Relaxed structures: Ga4Al2P3As3

The amount of Se in Ga4Al2P3As3 was varied, by putting it in place of one P atom (next to 4 Ga) in cells of 48 and 24 atoms. In each cell the atoms and the lattice relaxed.

Se substituting for P (next to 4 Ga) in Ga4Al2P3As3 (P-4m2), 8.33% Se, relaxed in r2SCAN:
{"group": "I-4m2", "cell": {"a": 7.918, "c": 33.264}, "sites": [["Al", "8i", 0, 0.2504, 0.3769], ["Al", "8i", 0, 0.2507, 0.8771], ["As", "8g", 0.2498, 0.2498, 0.5], ["As", "16j", 0.2478, 0.2503, 0.6661], ["Ga", "8i", 0, 0.2338, 0.2072], ["Ga", "8i", 0, 0.2497, 0.0429], ["Ga", "8i", 0, 0.2498, 0.5429], ["Ga", "8i", 0, 0.2518, 0.7099], ["P", "2d", 0, 0.5, 0.75], ["P", "4e", 0, 0, 0.0833], ["P", "4e", 0, 0, 0.2507], ["P", "4e", 0, 0, 0.4166], ["P", "4f", 0, 0.5, 0.0832], ["P", "4f", 0, 0.5, 0.583], ["Se", "2c", 0, 0.5, 0.25]]}

Se substituting for P (next to 4 Ga) in Ga4Al2P3As3 (P-4m2), 8.33% Se, relaxed in PBEsol:
{"group": "I-4m2", "cell": {"a": 7.905, "c": 33.215}, "sites": [["Al", "8i", 0, 0.2503, 0.3771], ["Al", "8i", 0, 0.2507, 0.8772], ["As", "8g", 0.2499, 0.2499, 0.5], ["As", "16j", 0.2475, 0.2502, 0.6662], ["Ga", "8i", 0, 0.2339, 0.2072], ["Ga", "8i", 0, 0.2496, 0.0429], ["Ga", "8i", 0, 0.2499, 0.5429], ["Ga", "8i", 0, 0.2519, 0.71], ["P", "2d", 0, 0.5, 0.75], ["P", "4e", 0, 0, 0.0832], ["P", "4e", 0, 0, 0.2508], ["P", "4e", 0, 0, 0.4168], ["P", "4f", 0, 0.5, 0.083], ["P", "4f", 0, 0.5, 0.5829], ["Se", "2c", 0, 0.5, 0.25]]}

Se substituting for P (next to 4 Ga) in Ga4Al2P3As3 (P-4m2), 16.7% Se, relaxed in r2SCAN:
{"group": "I-42m", "cell": {"a": 5.614, "c": 33.376}, "sites": [["Al", "8i", 0.2488, 0.2488, 0.1277], ["As", "4d", 0, 0.5, 0.25], ["As", "8h", 0, 0.5, 0.0845], ["Ga", "8i", 0.2356, 0.2356, 0.4573], ["Ga", "8i", 0.2491, 0.2491, 0.2928], ["P", "2b", 0, 0, 0.5], ["P", "4e", 0, 0, 0.1674], ["P", "4e", 0, 0, 0.3333], ["Se", "2a", 0, 0, 0]]}

Se substituting for P (next to 4 Ga) in Ga4Al2P3As3 (P-4m2), 16.7% Se, relaxed in PBEsol:
{"group": "I-42m", "cell": {"a": 5.603, "c": 33.324}, "sites": [["Al", "8i", 0.2489, 0.2489, 0.1279], ["As", "4d", 0, 0.5, 0.25], ["As", "8h", 0, 0.5, 0.0845], ["Ga", "8i", 0.2358, 0.2358, 0.4573], ["Ga", "8i", 0.2491, 0.2491, 0.2928], ["P", "2b", 0, 0, 0.5], ["P", "4e", 0, 0, 0.1675], ["P", "4e", 0, 0, 0.3331], ["Se", "2a", 0, 0, 0]]}
